Relaxed structures: Pb4MgS5

In Pb4MgS5, every Pb atom was replaced by Sn or Hg. Each began in the structure of Pb4MgS5, and the atoms and the lattice relaxed within its symmetry.

Pb4MgS5 (R-3m), relaxed in N12 (VASP):
{"group": "R-3m", "cell": {"a": 4.071, "c": 50.582}, "sites": [["Mg", "3a", 0, 0, 0], ["Pb", "6c", 0, 0, 0.2015], ["Pb", "6c", 0, 0, 0.3955], ["S", "3b", 0, 0, 0.5], ["S", "6c", 0, 0, 0.0969], ["S", "6c", 0, 0, 0.3071]]}

Sn4MgS5 (R-3m), unstable to distortion according to a learned potential, relaxed in PBEsol (our DFT code):
{"group": "R-3m", "cell": {"a": 3.986, "c": 49.283}, "sites": [["Mg", "3a", 0, 0, 0], ["S", "3b", 0, 0, 0.5], ["S", "6c", 0, 0, 0.0978], ["S", "6c", 0, 0, 0.3055], ["Sn", "6c", 0, 0, 0.201], ["Sn", "6c", 0, 0, 0.3969]]}

Sn4MgS5 (R-3m), unstable to distortion according to a learned potential, relaxed in N12 (VASP):
{"group": "R-3m", "cell": {"a": 3.987, "c": 49.43}, "sites": [["Mg", "3a", 0, 0, 0], ["S", "3b", 0, 0, 0.5], ["S", "6c", 0, 0, 0.0976], ["S", "6c", 0, 0, 0.3059], ["Sn", "6c", 0, 0, 0.2012], ["Sn", "6c", 0, 0, 0.3965]]}

Sn4MgS5 (R-3m), unstable to distortion according to a learned potential, relaxed in HISS (our DFT code):
{"group": "R-3m", "cell": {"a": 4.018, "c": 49.683}, "sites": [["Mg", "3a", 0, 0, 0], ["S", "3b", 0, 0, 0.5], ["S", "6c", 0, 0, 0.0977], ["S", "6c", 0, 0, 0.3054], ["Sn", "6c", 0, 0, 0.2011], ["Sn", "6c", 0, 0, 0.3967]]}

Sn4MgS5 (R-3m), unstable to distortion according to a learned potential, relaxed in HSE06 (our DFT code):
{"group": "R-3m", "cell": {"a": 4.023, "c": 49.781}, "sites": [["Mg", "3a", 0, 0, 0], ["S", "3b", 0, 0, 0.5], ["S", "6c", 0, 0, 0.0977], ["S", "6c", 0, 0, 0.3056], ["Sn", "6c", 0, 0, 0.2011], ["Sn", "6c", 0, 0, 0.3967]]}

Hg4MgS5 (R-3m), unstable to distortion according to a learned potential, relaxed in PBEsol (our DFT code):
{"group": "R-3m", "cell": {"a": 3.824, "c": 46.929}, "sites": [["Hg", "6c", 0, 0, 0.2006], ["Hg", "6c", 0, 0, 0.3984], ["Mg", "3a", 0, 0, 0], ["S", "3b", 0, 0, 0.5], ["S", "6c", 0, 0, 0.0987], ["S", "6c", 0, 0, 0.303]]}

Hg4MgS5 (R-3m), unstable to distortion according to a learned potential, relaxed in N12 (VASP):
{"group": "R-3m", "cell": {"a": 3.837, "c": 47.227}, "sites": [["Hg", "6c", 0, 0, 0.2008], ["Hg", "6c", 0, 0, 0.3978], ["Mg", "3a", 0, 0, 0], ["S", "3b", 0, 0, 0.5], ["S", "6c", 0, 0, 0.0982], ["S", "6c", 0, 0, 0.3038]]}

Hg4MgS5 (R-3m), unstable to distortion according to a learned potential, relaxed in HISS (our DFT code):
{"group": "R-3m", "cell": {"a": 3.844, "c": 47.133}, "sites": [["Hg", "6c", 0, 0, 0.2006], ["Hg", "6c", 0, 0, 0.3982], ["Mg", "3a", 0, 0, 0], ["S", "3b", 0, 0, 0.5], ["S", "6c", 0, 0, 0.0986], ["S", "6c", 0, 0, 0.3029]]}

Hg4MgS5 (R-3m), unstable to distortion according to a learned potential, relaxed in HSE06 (our DFT code):
{"group": "R-3m", "cell": {"a": 3.854, "c": 47.358}, "sites": [["Hg", "6c", 0, 0, 0.2007], ["Hg", "6c", 0, 0, 0.3981], ["Mg", "3a", 0, 0, 0], ["S", "3b", 0, 0, 0.5], ["S", "6c", 0, 0, 0.0985], ["S", "6c", 0, 0, 0.3031]]}

Sn4MgS5 (R-3m), held on the lattice of Pb4MgS5, relaxed in r2SCAN (our DFT code):
{"group": "R-3m", "cell": {"a": 4.102, "c": 51.108}, "sites": [["Mg", "3a", 0, 0, 0], ["S", "3b", 0, 0, 0.5], ["S", "6c", 0, 0, 0.0979], ["S", "6c", 0, 0, 0.3054], ["Sn", "6c", 0, 0, 0.201], ["Sn", "6c", 0, 0, 0.3969]]}

Sn4MgS5 (R-3m), held on the lattice of Pb4MgS5, relaxed in PBEsol (our DFT code):
{"group": "R-3m", "cell": {"a": 4.065, "c": 50.426}, "sites": [["Mg", "3a", 0, 0, 0], ["S", "3b", 0, 0, 0.5], ["S", "6c", 0, 0, 0.0979], ["S", "6c", 0, 0, 0.3052], ["Sn", "6c", 0, 0, 0.201], ["Sn", "6c", 0, 0, 0.397]]}

Sn4MgS5 (R-3m), held on the lattice of Pb4MgS5, relaxed in N12 (VASP):
{"group": "R-3m", "cell": {"a": 4.071, "c": 50.579}, "sites": [["Mg", "3a", 0, 0, 0], ["S", "3b", 0, 0, 0.5], ["S", "6c", 0, 0, 0.0977], ["S", "6c", 0, 0, 0.3057], ["Sn", "6c", 0, 0, 0.2011], ["Sn", "6c", 0, 0, 0.3967]]}

Sn4MgS5 (R-3m), held on the lattice of Pb4MgS5, relaxed in HISS (our DFT code):
{"group": "R-3m", "cell": {"a": 4.09, "c": 50.782}, "sites": [["Mg", "3a", 0, 0, 0], ["S", "3b", 0, 0, 0.5], ["S", "6c", 0, 0, 0.0979], ["S", "6c", 0, 0, 0.3052], ["Sn", "6c", 0, 0, 0.2011], ["Sn", "6c", 0, 0, 0.3968]]}

Sn4MgS5 (R-3m), held on the lattice of Pb4MgS5, relaxed in HSE06 (our DFT code):
{"group": "R-3m", "cell": {"a": 4.101, "c": 50.924}, "sites": [["Mg", "3a", 0, 0, 0], ["S", "3b", 0, 0, 0.5], ["S", "6c", 0, 0, 0.0978], ["S", "6c", 0, 0, 0.3054], ["Sn", "6c", 0, 0, 0.2011], ["Sn", "6c", 0, 0, 0.3968]]}
